Relaxed structures: Cd3ZnTe4

Films of Cd3ZnTe4 were cut with (010) or (110) faces. Each has the bulk's composition, and bare surfaces. Indices refer to the conventional cell of the ordered crystal (Pmc21). On the hexagonal axes of the simpler crystal in which Zn and Cd aren't told apart, (010) is of the type {10-10} and (110) is of the type {31-40}. The in-plane lattice was held at the bulk's, and all atoms relaxed.

Cd3ZnTe4 (Pmc21), relaxed in PBEsol:
{"group": "Pmc2_1", "cell": {"a": 4.499, "b": 15.631, "c": 7.396}, "sites": [["Cd", "2a", 0, 0.3289, 0.5011], ["Cd", "2b", 0.5, 0.08, 0.4979], ["Cd", "2b", 0.5, 0.4111, 0.9981], ["Te", "2a", 0, 0.1627, 0.6432], ["Te", "2a", 0, 0.3224, 0.1218], ["Te", "2b", 0.5, 0.0909, 0.1168], ["Te", "2b", 0.5, 0.419, 0.6205], ["Zn", "2a", 0, 0.1645, 0.0005]]}

Cd3ZnTe4 (Pmc21), relaxed in r2SCAN+rVV10:
{"group": "Pmc2_1", "cell": {"a": 4.51, "b": 15.703, "c": 7.431}, "sites": [["Cd", "2a", 0, 0.3287, 0.501], ["Cd", "2b", 0.5, 0.0799, 0.4977], ["Cd", "2b", 0.5, 0.4109, 0.9976], ["Te", "2a", 0, 0.1627, 0.6442], ["Te", "2a", 0, 0.3219, 0.1218], ["Te", "2b", 0.5, 0.091, 0.1169], ["Te", "2b", 0.5, 0.4193, 0.6201], ["Zn", "2a", 0, 0.1644, 0.0006]]}

The (010) surface of Cd3ZnTe4 (Pmc21), 15.6 Å film, relaxed in HSE06:
16
Lattice="7.4799 0 0 0 4.5538 0 0 0 26.133" pbc="T T F"
Te 0.763 2.277 6.369
Cd 3.376 2.277 7.101
Zn 0.152 0 7.657
Te 4.856 0 7.752
Te 0.968 0 10.222
Cd 3.806 0 10.416
Cd 0.063 2.277 11.624
Te 4.716 2.277 11.812
Te 0.976 2.277 14.321
Cd 3.803 2.277 14.509
Cd 0.066 0 15.717
Te 4.708 0 15.911
Te 1.117 0 18.381
Zn 3.892 0 18.476
Cd 7.116 2.277 19.032
Te 4.503 2.277 19.764

The (010) surface of Cd3ZnTe4 (Pmc21), 15.6 Å film, relaxed in PBEsol:
16
Lattice="7.3955 0 0 0 4.4989 0 0 0 26.133" pbc="T T F"
Te 0.739 2.249 6.442
Cd 3.321 2.249 7.219
Zn 0.158 0 7.73
Te 4.825 0 7.809
Te 0.96 0 10.251
Cd 3.767 0 10.434
Cd 0.059 2.249 11.64
Te 4.66 2.249 11.829
Te 0.962 2.249 14.304
Cd 3.757 2.249 14.493
Cd 0.069 0 15.699
Te 4.657 0 15.882
Te 1.127 0 18.324
Zn 3.856 0 18.403
Cd 7.019 2.249 18.914
Te 4.437 2.249 19.691

The (010) surface of Cd3ZnTe4 (Pmc21), 15.6 Å film, relaxed in r2SCAN:
16
Lattice="7.4713 0 0 0 4.5404 0 0 0 26.133" pbc="T T F"
Te 0.753 2.27 6.381
Cd 3.357 2.27 7.147
Zn 0.152 0 7.665
Te 4.866 0 7.755
Te 0.97 0 10.211
Cd 3.806 0 10.411
Cd 0.062 2.27 11.618
Te 4.71 2.27 11.82
Te 0.975 2.27 14.313
Cd 3.798 2.27 14.515
Cd 0.071 0 15.722
Te 4.706 0 15.922
Te 1.13 0 18.378
Zn 3.888 0 18.468
Cd 7.093 2.27 18.986
Te 4.489 2.27 19.752

The (010) surface of Cd3ZnTe4 (Pmc21), 15.6 Å film, relaxed in r2SCAN+rVV10:
16
Lattice="7.4306 0 0 0 4.5101 0 0 0 26.133" pbc="T T F"
Te 0.743 2.255 6.393
Cd 3.328 2.255 7.197
Zn 0.152 0 7.682
Te 4.845 0 7.793
Te 0.969 0 10.214
Cd 3.788 0 10.433
Cd 0.063 2.255 11.616
Te 4.688 2.255 11.84
Te 0.972 2.255 14.293
Cd 3.778 2.255 14.517
Cd 0.073 0 15.7
Te 4.684 0 15.919
Te 1.13 0 18.34
Zn 3.868 0 18.451
Cd 7.043 2.255 18.936
Te 4.459 2.255 19.74

The (110) surface of Cd3ZnTe4 (Pmc21), 8.6 Å film, relaxed in HSE06:
32
Lattice="7.4799 0 0 0 16.4666 0 0 0 20.9559" pbc="T T F"
Te 0.737 15.562 6.275
Te 4.669 6.195 6.654
Cd 3.137 15.445 7.272
Te 1.168 3.608 7.409
Cd 7.284 6.003 7.489
Te 4.654 10.819 7.59
Zn 3.538 4.389 8.112
Cd 3.998 8.232 8.488
Cd 7.234 10.72 8.457
Te 1.075 8.262 8.592
Zn 0.166 15.182 8.754
Te 4.955 15.16 9.215
Cd 3.905 12.481 9.706
Te 1.037 12.781 9.8
Cd 0.092 3.073 9.946
Te 4.709 3.319 10.222
Te 0.969 0.46 10.734
Cd 3.832 0.705 11.01
Te 4.777 7.464 11.156
Cd 0.166 7.764 11.25
Te 1.215 5.085 11.74
Zn 3.906 5.063 12.202
Te 4.815 11.983 12.364
Cd 3.494 9.525 12.499
Cd 0.258 12.013 12.468
Zn 7.278 15.856 12.844
Te 0.914 9.426 13.366
Te 4.908 0.171 13.547
Cd 3.544 14.242 13.467
Cd 6.876 4.801 13.684
Te 0.929 14.05 14.302
Te 4.477 4.683 14.681

The (110) surface of Cd3ZnTe4 (Pmc21), 8.6 Å film, relaxed in PBEsol:
32
Lattice="7.3955 0 0 0 16.2656 0 0 0 20.9559" pbc="T T F"
Te 0.723 15.422 6.319
Te 4.615 6.106 6.697
Te 1.157 3.515 7.415
Cd 3.071 15.246 7.394
Cd 7.201 5.895 7.566
Te 4.585 10.672 7.613
Zn 3.482 4.33 8.144
Cd 3.971 8.11 8.542
Cd 7.138 10.581 8.503
Te 1.081 8.157 8.593
Zn 0.173 15.017 8.776
Te 4.927 14.958 9.277
Cd 3.875 12.308 9.732
Te 1.037 12.645 9.785
Cd 0.085 3.044 9.941
Te 4.65 3.273 10.224
Te 0.952 0.459 10.731
Cd 3.782 0.688 11.015
Te 4.734 7.353 11.171
Cd 0.178 7.69 11.224
Te 1.229 5.04 11.679
Zn 3.871 4.982 12.18
Te 4.778 11.841 12.362
Cd 0.273 11.889 12.414
Cd 3.44 9.418 12.453
Zn 7.18 15.668 12.812
Te 0.887 9.326 13.343
Cd 3.503 14.103 13.39
Te 4.855 0.217 13.541
Cd 6.768 4.752 13.562
Te 0.917 13.892 14.259
Te 4.42 4.576 14.637

The (110) surface of Cd3ZnTe4 (Pmc21), 8.6 Å film, relaxed in r2SCAN:
32
Lattice="7.4713 0 0 0 16.4408 0 0 0 20.9559" pbc="T T F"
Te 0.719 15.54 6.308
Te 4.667 6.17 6.665
Cd 3.107 15.417 7.334
Te 1.183 3.59 7.399
Cd 7.275 5.98 7.534
Te 4.64 10.805 7.578
Zn 3.529 4.386 8.121
Cd 4.007 8.216 8.496
Cd 7.21 10.709 8.478
Te 1.082 8.26 8.585
Zn 0.167 15.164 8.779
Te 4.963 15.134 9.242
Cd 3.911 12.451 9.714
Te 1.042 12.77 9.8
Cd 0.094 3.066 9.933
Te 4.703 3.314 10.21
Te 0.967 0.459 10.746
Cd 3.83 0.707 11.023
Te 4.777 7.443 11.156
Cd 0.175 7.763 11.241
Te 1.227 5.08 11.714
Zn 3.903 5.05 12.176
Te 4.818 11.953 12.371
Cd 3.474 9.504 12.478
Cd 0.271 11.998 12.46
Zn 7.264 15.828 12.835
Te 0.905 9.408 13.378
Cd 3.539 14.234 13.422
Te 4.918 0.182 13.557
Cd 6.843 4.797 13.622
Te 0.931 14.044 14.291
Te 4.455 4.673 14.648

The (110) surface of Cd3ZnTe4 (Pmc21), 8.6 Å film, relaxed in r2SCAN+rVV10:
32
Lattice="7.4306 0 0 0 16.3387 0 0 0 20.9559" pbc="T T F"
Te 0.708 15.445 6.334
Te 4.642 6.132 6.67
Te 1.171 3.535 7.386
Cd 3.085 15.323 7.378
Cd 7.236 5.926 7.563
Te 4.607 10.753 7.571
Zn 3.499 4.353 8.117
Cd 3.996 8.17 8.5
Cd 7.164 10.649 8.488
Te 1.084 8.212 8.581
Zn 0.167 15.074 8.803
Te 4.941 15.038 9.279
Cd 3.898 12.361 9.729
Te 1.043 12.692 9.813
Cd 0.094 3.039 9.92
Te 4.679 3.292 10.198
Te 0.964 0.457 10.758
Cd 3.809 0.71 11.036
Te 4.758 7.396 11.143
Cd 0.182 7.727 11.227
Te 1.226 5.05 11.677
Zn 3.882 5.014 12.153
Te 4.799 11.876 12.375
Cd 3.449 9.439 12.468
Cd 0.28 11.918 12.456
Zn 7.215 15.735 12.839
Te 0.892 9.335 13.385
Cd 3.521 14.162 13.393
Te 4.886 0.214 13.57
Cd 6.801 4.765 13.578
Te 0.927 13.956 14.286
Te 4.423 4.643 14.622
